Relaxed structures: Mn14FeGa

In Mn14FeGa, every Ga atom was replaced by Al or Sn. Each began in the structure of Mn14FeGa, and the atoms and the lattice relaxed within its symmetry.

Mn14FeGa (Amm2), spin-polarized, relaxed in r2SCAN (doubtful):
{"group": "Amm2", "cell": {"a": 8.881, "b": 5.451, "c": 9.235}, "sites": [["Fe", "2b", 0.5, 0, 0.1215], ["Ga", "2b", 0.5, 0, 0.6462], ["Mn", "2a", 0, 0, 0.4843], ["Mn", "2a", 0, 0, 0.9896], ["Mn", "4c", 0.2475, 0, 0.8229], ["Mn", "4c", 0.2515, 0, 0.3198], ["Mn", "4d", 0, 0.2472, 0.2362], ["Mn", "4e", 0.5, 0.2446, 0.3879], ["Mn", "8f", 0.2574, 0.2489, 0.0735]]}

Mn14FeAl (Amm2), spin-polarized, relaxed in r2SCAN (doubtful):
{"group": "Amm2", "cell": {"a": 8.937, "b": 5.557, "c": 9.531}, "sites": [["Al", "2b", 0.5, 0, 0.6498], ["Fe", "2b", 0.5, 0, 0.1507], ["Mn", "2a", 0, 0, 0.4857], ["Mn", "2a", 0, 0, 0.9853], ["Mn", "4c", 0.2501, 0, 0.3151], ["Mn", "4c", 0.2507, 0, 0.8176], ["Mn", "4d", 0, 0.2495, 0.7341], ["Mn", "4e", 0.5, 0.2476, 0.3978], ["Mn", "8f", 0.2538, 0.2462, 0.0672]]}

Mn14FeSn (Amm2), spin-polarized, relaxed in r2SCAN (doubtful):
{"group": "Amm2", "cell": {"a": 9.035, "b": 5.622, "c": 9.663}, "sites": [["Fe", "2b", 0.5, 0, 0.1507], ["Mn", "2a", 0, 0, 0.4847], ["Mn", "2a", 0, 0, 0.9849], ["Mn", "4c", 0.2452, 0, 0.8203], ["Mn", "4c", 0.2488, 0, 0.3146], ["Mn", "4d", 0, 0.2497, 0.7337], ["Mn", "4e", 0.5, 0.2479, 0.3988], ["Mn", "8f", 0.2482, 0.2428, 0.0658], ["Sn", "2b", 0.5, 0, 0.6508]]}
